Crystal record: Te3MoO12 (R-3)

Te3MoO12 was derived from W3MoO12 (R-3; itself made from WO3 by substitution) by replacing W by Te.

How was it computed?
VASP relaxed the cell in PBE, with PBE PAW potentials (O, Mo_sv, Te), a 520 eV cutoff, Gaussian smearing of 0.1 eV. That geometry also served for the hybrid HSE06@PBE (GPAW). A copy was also relaxed with the machine-learned potential PET-OMAD-S.

Computing times, on virtual CPUs of a shared server
Method | k-points | One run
PBE (VASP) | 6×6×6 | not given
HSE06@PBE (GPAW) | 4×4×4 | 11 min on 8 CPUs
PET-OMAD-S | n/a | under 1 s on 1 CPU
One run is the wall time to compute the 16-atom cell from scratch, at fixed geometry with those k-points, plus any analysis of its bands, orbitals and charges, which differs between methods.

Spin-orbit coupling is left out of the properties listed below, though the crystal holds Te.

Where are the atoms?
data_Te3MoO12
_symmetry_space_group_name_H-M 'R-3'
_symmetry_Int_Tables_number 148
_cell_length_a 10.487
_cell_length_b 10.487
_cell_length_c 6.426
_cell_angle_alpha 90
_cell_angle_beta 90
_cell_angle_gamma 120
loop_
_atom_site_label
_atom_site_fract_x
_atom_site_fract_y
_atom_site_fract_z
O1 0.164 0.0362 0.3304
O2 0.2263 0.2647 0.0764
Mo1 0 0 0.5
Te1 0 0.5 0.5

Te has 6 O at 1.92 to 1.95 Å; Mo has 6 O at 1.91 Å.

What does the calculation predict?
Property | Method and value
Band gap (eV) | PBE gives 1.63, HSE06@PBE gives 3.21
Formation energy (eV/atom) | PBE gives −1.059
Volume per atom (Å³) | PBE gives 12.75, PET-OMAD-S gives 12.79
Bulk modulus (GPa) | PET-OMAD-S gives 103
Harmonic-mean electron mass (m_e) | PBE gives 0.640

In PBE the gap is indirect; the valence edge is mainly O p; the conduction edge is mainly Mo d and O p.

What is known of its stability?
At 0 K, PET-OMAD-S finds no imaginary vibration at the zone centre.